Relaxed structures: CdSe

Hydrostatic pressure was applied to CdSe. The atoms and the lattice relaxed at each pressure.

CdSe (P63mc), relaxed in AM05 (Quantum ESPRESSO):
{"group": "P6_3mc", "cell": {"a": 4.314, "c": 7.042}, "sites": [["Cd", "2b", "1/3", "2/3", 0.0001], ["Se", "2b", "1/3", "2/3", 0.3758]]}

CdSe (P63mc), at 0.5 GPa, relaxed in PBEsol (VASP):
{"group": "P6_3mc", "cell": {"a": 4.294, "c": 7.01}, "sites": [["Cd", "2b", "1/3", "2/3", 0.0001], ["Se", "2b", "1/3", "2/3", 0.3758]]}

CdSe (P63mc), at 0.5 GPa, relaxed in AM05 (Quantum ESPRESSO):
{"group": "P6_3mc", "cell": {"a": 4.3, "c": 7.02}, "sites": [["Cd", "2b", "1/3", "2/3", 0.0001], ["Se", "2b", "1/3", "2/3", 0.3758]]}

CdSe (P63mc), at 0.5 GPa, relaxed in PBE (CP2K):
{"group": "P6_3mc", "cell": {"a": 4.38, "c": 7.156}, "sites": [["Cd", "2b", "1/3", "2/3", 0.0002], ["Se", "2b", "1/3", "2/3", 0.3757]]}

CdSe (P63mc), at 1 GPa, relaxed in AM05 (Quantum ESPRESSO):
{"group": "P6_3mc", "cell": {"a": 4.287, "c": 6.999}, "sites": [["Cd", "2b", "1/3", "2/3", 0.0001], ["Se", "2b", "1/3", "2/3", 0.3757]]}

CdSe (P63mc), at 1 GPa, relaxed in PBE (CP2K):
{"group": "P6_3mc", "cell": {"a": 4.365, "c": 7.132}, "sites": [["Cd", "2b", "1/3", "2/3", 0.0002], ["Se", "2b", "1/3", "2/3", 0.3756]]}

CdSe (P63mc), at 1.5 GPa, relaxed in PBEsol (VASP):
{"group": "P6_3mc", "cell": {"a": 4.269, "c": 6.971}, "sites": [["Cd", "2b", "1/3", "2/3", 0.0002], ["Se", "2b", "1/3", "2/3", 0.3757]]}

CdSe (P63mc), at 1.5 GPa, relaxed in AM05 (Quantum ESPRESSO):
{"group": "P6_3mc", "cell": {"a": 4.274, "c": 6.979}, "sites": [["Cd", "2b", "1/3", "2/3", 0.0001], ["Se", "2b", "1/3", "2/3", 0.3757]]}

CdSe (P63mc), at 1.5 GPa, relaxed in PBE (CP2K):
{"group": "P6_3mc", "cell": {"a": 4.35, "c": 7.109}, "sites": [["Cd", "2b", "1/3", "2/3", 0.0003], ["Se", "2b", "1/3", "2/3", 0.3756]]}
